Relaxed structures: Cs5Hg19

In Cs5Hg19, one Hg atom in 19 (4-fold site) was replaced by Al, In or Au. All runs used one cell of 24 atoms, in which the atoms and the lattice relaxed.

Cs5Hg19 (I4/m), relaxed in r2SCAN:
{"group": "I4/m", "cell": {"a": 12.047, "c": 11.077}, "sites": [["Cs", "2a", 0, 0, 0], ["Cs", "8h", 0.1183, 0.6763, 0.5], ["Hg", "2b", 0, 0, 0.5], ["Hg", "4d", 0, 0.5, 0.25], ["Hg", "16i", 0.0809, 0.1718, 0.2804], ["Hg", "16i", 0.1133, 0.7023, 0.1391]]}

Cs5Hg19 (I4/m), relaxed in PBEsol:
{"group": "I4/m", "cell": {"a": 11.722, "c": 10.755}, "sites": [["Cs", "2a", 0, 0, 0], ["Cs", "8h", 0.1186, 0.6743, 0.5], ["Hg", "2b", 0, 0, 0.5], ["Hg", "4d", 0, 0.5, 0.25], ["Hg", "16i", 0.0788, 0.1711, 0.282], ["Hg", "16i", 0.1149, 0.7028, 0.1399]]}

Al substituting for Hg (4-fold site) in Cs5Hg19 (I4/m), 1 in 19, relaxed in r2SCAN:
{"group": "I-4", "cell": {"a": 11.875, "c": 11.229}, "sites": [["Al", "2c", 0, 0.5, 0.25], ["Cs", "2a", 0, 0, 0], ["Cs", "8g", 0.1184, 0.684, 0.5108], ["Hg", "2b", 0, 0, 0.5], ["Hg", "2d", 0, 0.5, 0.75], ["Hg", "8g", 0.0814, 0.1712, 0.2708], ["Hg", "8g", 0.0914, 0.1725, 0.7306], ["Hg", "8g", 0.1021, 0.6799, 0.1444], ["Hg", "8g", 0.1121, 0.7021, 0.8719]]}

Al substituting for Hg (4-fold site) in Cs5Hg19 (I4/m), 1 in 19, relaxed in PBEsol:
{"group": "I-4", "cell": {"a": 11.595, "c": 10.845}, "sites": [["Al", "2c", 0, 0.5, 0.25], ["Cs", "2a", 0, 0, 0], ["Cs", "8g", 0.1191, 0.6807, 0.5077], ["Hg", "2b", 0, 0, 0.5], ["Hg", "2d", 0, 0.5, 0.75], ["Hg", "8g", 0.0791, 0.1697, 0.2759], ["Hg", "8g", 0.0869, 0.1719, 0.7282], ["Hg", "8g", 0.1058, 0.6841, 0.1443], ["Hg", "8g", 0.1135, 0.703, 0.8682]]}

In substituting for Hg (4-fold site) in Cs5Hg19 (I4/m), 1 in 19, relaxed in r2SCAN:
{"group": "I-4", "cell": {"a": 11.988, "c": 11.212}, "sites": [["Cs", "2a", 0, 0, 0], ["Cs", "8g", 0.1197, 0.6819, 0.5089], ["Hg", "2b", 0, 0, 0.5], ["Hg", "2d", 0, 0.5, 0.75], ["Hg", "8g", 0.0811, 0.1741, 0.2741], ["Hg", "8g", 0.0846, 0.1707, 0.725], ["Hg", "8g", 0.1078, 0.6941, 0.1395], ["Hg", "8g", 0.1141, 0.7016, 0.8658], ["In", "2c", 0, 0.5, 0.25]]}

In substituting for Hg (4-fold site) in Cs5Hg19 (I4/m), 1 in 19, relaxed in PBEsol:
{"group": "I-4", "cell": {"a": 11.683, "c": 10.844}, "sites": [["Cs", "2a", 0, 0, 0], ["Cs", "8g", 0.1199, 0.6791, 0.5062], ["Hg", "2b", 0, 0, 0.5], ["Hg", "2d", 0, 0.5, 0.75], ["Hg", "8g", 0.0788, 0.1727, 0.2776], ["Hg", "8g", 0.0811, 0.1704, 0.7235], ["Hg", "8g", 0.1114, 0.6974, 0.1394], ["Hg", "8g", 0.1151, 0.7024, 0.8629], ["In", "2c", 0, 0.5, 0.25]]}

Au substituting for Hg (4-fold site) in Cs5Hg19 (I4/m), 1 in 19, relaxed in r2SCAN:
{"group": "I-4", "cell": {"a": 11.972, "c": 11.064}, "sites": [["Au", "2c", 0, 0.5, 0.25], ["Cs", "2a", 0, 0, 0], ["Cs", "8g", 0.1155, 0.6735, 0.4977], ["Hg", "2b", 0, 0, 0.5], ["Hg", "2d", 0, 0.5, 0.75], ["Hg", "8g", 0.0803, 0.1661, 0.2829], ["Hg", "8g", 0.0867, 0.173, 0.7223], ["Hg", "8g", 0.1115, 0.6919, 0.1432], ["Hg", "8g", 0.1122, 0.7043, 0.8633]]}

Au substituting for Hg (4-fold site) in Cs5Hg19 (I4/m), 1 in 19, relaxed in PBEsol:
{"group": "I-4", "cell": {"a": 11.666, "c": 10.747}, "sites": [["Au", "2c", 0, 0.5, 0.25], ["Cs", "2a", 0, 0, 0], ["Cs", "8g", 0.1163, 0.6716, 0.4978], ["Hg", "2b", 0, 0, 0.5], ["Hg", "2d", 0, 0.5, 0.75], ["Hg", "8g", 0.0788, 0.1672, 0.2847], ["Hg", "8g", 0.0831, 0.1724, 0.7195], ["Hg", "8g", 0.1125, 0.6944, 0.1434], ["Hg", "8g", 0.1142, 0.7044, 0.862]]}
